Relaxed structures: CaSi2

In CaSi2, every Ca atom was replaced by Sr, Y or Ba. Each began in the structure of CaSi2, and the atoms and the lattice relaxed within its symmetry.

SrSi2 (R-3m), relaxed in PBE (GPAW):
{"group": "R-3m", "cell": {"a": 3.933, "c": 16.869}, "sites": [["Si", "6c", 0, 0, 0.1947], ["Sr", "3a", 0, 0, 0]]}

YSi2 (R-3m), relaxed in PBEsol (our DFT code):
{"group": "R-3m", "cell": {"a": 3.746, "c": 15.106}, "sites": [["Si", "6c", 0, 0, 0.2004], ["Y", "3a", 0, 0, 0]]}

YSi2 (R-3m), relaxed in PBE (GPAW):
{"group": "R-3m", "cell": {"a": 3.781, "c": 15.234}, "sites": [["Si", "6c", 0, 0, 0.2001], ["Y", "3a", 0, 0, 0]]}

YSi2 (R-3m), relaxed in r2SCAN (our DFT code):
{"group": "R-3m", "cell": {"a": 3.781, "c": 15.232}, "sites": [["Si", "6c", 0, 0, 0.1993], ["Y", "3a", 0, 0, 0]]}

BaSi2 (R-3m), relaxed in PBEsol (our DFT code):
{"group": "R-3m", "cell": {"a": 3.944, "c": 17.683}, "sites": [["Ba", "3a", 0, 0, 0], ["Si", "6c", 0, 0, 0.192]]}

BaSi2 (R-3m), relaxed in PBE (GPAW):
{"group": "R-3m", "cell": {"a": 4.008, "c": 17.924}, "sites": [["Ba", "3a", 0, 0, 0], ["Si", "6c", 0, 0, 0.1918]]}

BaSi2 (R-3m), relaxed in r2SCAN (our DFT code):
{"group": "R-3m", "cell": {"a": 3.995, "c": 17.896}, "sites": [["Ba", "3a", 0, 0, 0], ["Si", "6c", 0, 0, 0.1918]]}

YSi2 (R-3m), held on the lattice of CaSi2, relaxed in PBEsol (our DFT code):
{"group": "R-3m", "cell": {"a": 3.81, "c": 15.666}, "sites": [["Si", "6c", 0, 0, 0.1994], ["Y", "3a", 0, 0, 0]]}

YSi2 (R-3m), held on the lattice of CaSi2, relaxed in PBE (GPAW):
{"group": "R-3m", "cell": {"a": 3.847, "c": 15.866}, "sites": [["Si", "6c", 0, 0, 0.199], ["Y", "3a", 0, 0, 0]]}

YSi2 (R-3m), held on the lattice of CaSi2, relaxed in r2SCAN (our DFT code):
{"group": "R-3m", "cell": {"a": 3.838, "c": 15.815}, "sites": [["Si", "6c", 0, 0, 0.1983], ["Y", "3a", 0, 0, 0]]}
